Relaxed structures: La13Zn2

In La13Zn2, one Zn atom in 4 was replaced by Ga, Cd or Au. All runs used one cell of 30 atoms, in which the atoms and the lattice relaxed.

Ga substituting for Zn in La13Zn2 (P-1), 1 in 4, relaxed in r2SCAN:
30
Lattice="-5.3693 8.7137 0.041 0.7116 -5.4275 8.8556 7.9437 8.7569 -0.028" pbc="T T T"
La 7.934 8.741 -0.004
La 1.303 8.696 0.083
La -1.027 3.693 0.378
La 0.301 12.449 0.43
La 4.447 7.471 1.419
La -2.24 7.454 1.496
La 2.059 2.295 2.112
La 3.361 11.021 2.15
La 0.938 5.932 2.654
La 2.284 14.742 2.708
La -1.063 1.363 3.155
La 0.188 10.106 3.159
La 4.412 4.617 3.719
La -2.234 4.555 3.767
Zn 1.392 -0.339 4.04
Ga 2.63 8.334 3.986
Zn 1.887 12.41 4.845
Zn 0.612 3.645 4.863
La -1.093 7.497 5.108
La 5.532 7.515 5.114
La 3.095 1.986 5.715
La 4.349 10.7 5.703
La 1.029 -2.721 6.198
La 2.298 5.993 6.235
La -0.054 1.019 6.737
La 1.248 9.735 6.698
La -1.131 4.572 7.423
La 5.517 4.59 7.361
La 2.995 -0.375 8.423
La 4.264 8.398 8.463

Ga substituting for Zn in La13Zn2 (P-1), 1 in 4, relaxed in PBEsol:
30
Lattice="-5.1775 8.3668 -0.0541 0.8169 -5.2274 8.8274 7.6364 8.3936 0.0664" pbc="T T T"
La -0.005 0.001 0.014
La 1.241 8.37 0.014
La -1.007 3.549 0.408
La 0.216 11.944 0.443
La -2.099 7.107 1.354
La 4.329 7.102 1.36
La 2.039 2.204 2.082
La 3.273 10.573 2.12
La 0.956 5.715 2.601
La 2.232 14.155 2.661
La -1.023 1.286 3.107
La 0.2 9.675 3.1
La -2.133 4.373 3.704
La 4.269 4.444 3.752
Zn 1.436 -0.32 4.027
Ga 2.645 7.994 3.989
Zn 0.614 3.486 4.836
Zn 1.82 11.881 4.835
La -0.967 7.165 5.048
La 5.417 7.173 5.174
La 3.087 1.893 5.728
La 4.276 10.242 5.734
La 1.046 -2.632 6.199
La 2.279 5.744 6.233
La 0.022 0.959 6.745
La 1.254 9.319 6.716
La -1.037 4.415 7.453
La 5.367 4.419 7.508
La 3.067 -0.401 8.378
La 4.277 8.005 8.439

Cd substituting for Zn in La13Zn2 (P-1), 1 in 4, relaxed in r2SCAN:
30
Lattice="-5.4616 8.8707 0.1408 0.5895 -5.5063 8.6722 7.9954 8.8618 -0.1517" pbc="T T T"
La -0.01 -0.027 0.103
La -1.373 3.748 0.331
La 1.13 8.729 0.251
La -0.128 12.734 0.304
La 4.61 7.602 1.143
La -2.246 7.594 1.467
La 3.29 11.248 1.854
La 2.002 2.317 2.007
La 0.856 5.88 2.712
La 2.239 15.042 2.682
La -1.194 1.343 3.137
La 0.024 10.344 3.125
La 4.412 4.713 3.511
La -2.346 4.629 3.723
Cd 2.643 8.423 3.769
Zn 1.447 -0.298 3.917
Zn 1.952 12.591 4.605
Zn 0.561 3.623 4.792
La -1.164 7.589 5.135
La 5.526 7.553 5.088
La 4.334 10.911 5.575
La 3.067 2.052 5.658
La 1.021 -2.719 6.134
La 2.265 5.97 6.273
La 1.181 9.944 6.481
La -0.13 1.007 6.562
La 5.606 4.498 6.949
La -1.192 4.559 7.234
La 3.937 8.682 8.337
La 2.675 -0.249 8.393

Cd substituting for Zn in La13Zn2 (P-1), 1 in 4, relaxed in PBEsol:
30
Lattice="-5.2067 8.4134 -0.0439 0.8066 -5.2549 8.8268 7.645 8.4189 0.0453" pbc="T T T"
La -0.001 0.002 0.026
La 1.23 8.386 0.092
La -1.003 3.559 0.403
La 0.163 12.013 0.431
La 4.403 7.099 1.262
La -2.124 7.161 1.361
La 3.271 10.696 2.027
La 2.009 2.195 2.087
La 0.897 5.648 2.612
La 2.222 14.244 2.649
La -1.076 1.273 3.112
La 0.112 9.787 3.095
La -2.164 4.413 3.699
La 4.273 4.461 3.731
Cd 2.654 8.022 3.918
Zn 1.424 -0.304 4.049
Zn 1.841 11.909 4.781
Zn 0.546 3.449 4.854
La -0.993 7.213 5.053
La 5.461 7.186 5.207
La 3.064 1.918 5.746
La 4.319 10.337 5.755
La 1.052 -2.652 6.194
La 2.246 5.687 6.258
La 1.216 9.375 6.724
La 0.015 0.952 6.771
La 5.381 4.402 7.439
La -1.061 4.432 7.464
La 3.063 -0.406 8.383
La 4.208 8.042 8.409

Au substituting for Zn in La13Zn2 (P-1), 1 in 4, relaxed in r2SCAN:
30
Lattice="-5.3795 8.7084 0.0587 0.6849 -5.4233 8.8221 7.971 8.7591 -0.048" pbc="T T T"
La -0.835 3.618 0.424
La 0.292 12.386 0.365
La 4.376 7.496 1.449
La -2.254 7.523 1.529
La 3.327 11.036 2.132
La 2.112 2.298 2.192
La 2.25 14.785 2.6
La 0.959 5.994 2.668
La -1.091 1.342 3.115
La 0.222 10.054 3.184
La -2.298 4.564 3.7
La 4.437 4.593 3.662
Zn 1.355 -0.336 4.023
Au 2.643 8.275 4.005
Zn 0.537 3.645 4.849
Zn 1.873 12.415 4.849
La 5.485 7.513 5.091
La -1.158 7.464 5.153
La 3.097 1.99 5.695
La 4.393 10.719 5.666
La 0.942 -2.679 6.111
La 2.282 5.984 6.174
La -0.081 1.015 6.718
La 1.281 9.723 6.751
La -1.245 4.578 7.397
La 5.476 4.583 7.36
La 2.997 -0.389 8.393
La 4.525 8.345 8.513
La 1.926 3.327 8.788
La -4.67 3.355 8.814

Au substituting for Zn in La13Zn2 (P-1), 1 in 4, relaxed in PBEsol:
30
Lattice="-5.1924 8.3903 -0.015 0.7647 -5.2354 8.7564 7.6772 8.4289 0.0308" pbc="T T T"
La 1.223 8.421 0.01
La -0.962 3.551 0.432
La 0.246 11.96 0.416
La -2.099 7.154 1.353
La 4.333 7.154 1.37
La 2.064 2.209 2.087
La 3.273 10.635 2.086
La 0.97 5.77 2.609
La 2.232 14.221 2.619
La -1.042 1.299 3.085
La 0.196 9.674 3.116
La -2.172 4.404 3.685
La 4.274 4.419 3.704
Au 2.659 7.993 3.918
Zn 1.41 -0.322 3.977
Zn 0.582 3.495 4.802
Zn 1.818 11.935 4.812
La -1.03 7.179 5.077
La 5.404 7.205 5.088
La 3.065 1.895 5.685
La 4.302 10.309 5.682
La 0.989 -2.619 6.135
La 2.251 5.781 6.143
La -0.013 0.962 6.696
La 1.242 9.358 6.708
La -1.118 4.428 7.39
La 5.329 4.442 7.419
La 3.012 -0.385 8.339
La 4.293 8.029 8.376
La 0.769 -5.21 8.755
